Relaxed structures: Fe3O4

Hydrostatic pressure was applied to Fe3O4. The atoms and the lattice relaxed at each pressure.

Fe3O4 (Fd-3m), at 2 GPa, spin-polarized, relaxed in PBEsol (VASP):
{"group": "Fd-3m", "origin": 2, "cell": {"a": 8.238}, "sites": [["Fe", "8a", 0.125, 0.125, 0.125], ["Fe", "16d", 0, 0, 0.5], ["O", "32e", 0.0045, 0.0045, 0.7455]]}

Fe3O4 (Fd-3m), at 4 GPa, spin-polarized, relaxed in PBEsol (VASP):
{"group": "Fd-3m", "origin": 2, "cell": {"a": 8.21}, "sites": [["Fe", "8b", 0.125, 0.125, 0.625], ["Fe", "16c", 0, 0, 0], ["O", "32e", 0.0045, 0.0045, 0.2455]]}

Fe3O4 (Fd-3m), at 6 GPa, spin-polarized, relaxed in PBEsol (VASP):
{"group": "Fd-3m", "origin": 2, "cell": {"a": 8.183}, "sites": [["Fe", "8a", 0.125, 0.125, 0.125], ["Fe", "16d", 0, 0, 0.5], ["O", "32e", 0.0045, 0.0045, 0.7455]]}

Fe3O4 (Fd-3m), at 8 GPa, spin-polarized, relaxed in PBEsol (VASP):
{"group": "Fd-3m", "origin": 2, "cell": {"a": 8.156}, "sites": [["Fe", "8b", 0.125, 0.125, 0.625], ["Fe", "16c", 0, 0, 0], ["O", "32e", 0.0045, 0.0045, 0.2455]]}
